Computed properties of TaNb3P4 (P3m1)

This crystal was modelled from TaNb3N4 (P3m1; itself made from NbN by substitution) by replacing N by P.

We optimised the atoms and lattice with plane-wave PBE in VASP, keeping the symmetry.

Computing times, on virtual CPUs of a shared server
Method | k-points | One run
PBE (VASP) | 11×11×3 | 4.1 min on 1 CPU
r2SCAN (VASP) | 11×11×3 | 10 min on 2 CPUs
One run is the wall time to compute the 8-atom cell from scratch, at fixed geometry with those k-points, plus any analysis of its bands, orbitals and charges, which differs between methods.

A machine-learned potential finds that this structure, once disturbed, distorts and gains at least 763 meV per atom. The density of states is a broadened average over interpolated bands, and can be 20% or more from the value at the Fermi level itself. The orbitals' densities at the program's own Fermi level add up to more than the PBE density of states. Two such values in three are over 10% too low, and some by half. The formation energy's elemental references include orthorhombic P.

The crystal is trigonal (P3m1). Its primitive cell in fractional coordinates:
a, b, c = 3.435, 3.435, 15.359 Å; α, β, γ = 90°, 90°, 120°
P 0.3333 0.6667 0.1748
P 0.6667 0.3333 0.425
P 0.3333 0.6667 0.6748
P 0.6667 0.3333 0.9252
Nb 0.6667 0.3333 0.2679
Nb 0.3333 0.6667 0.5173
Nb 0.6667 0.3333 0.7673
Ta 0.3333 0.6667 0.0177

Property | PBE
Formation energy (eV/atom) | −0.185
Volume per atom (Å³) | 19.62
Density of states at E_F (states/eV per atom) | 0.42

It has no band gap in PBE, and the states at the Fermi level are mainly Nb d. The machine-learned potential PET-OMAD-S has no result, as it relaxes the crystal to another structure.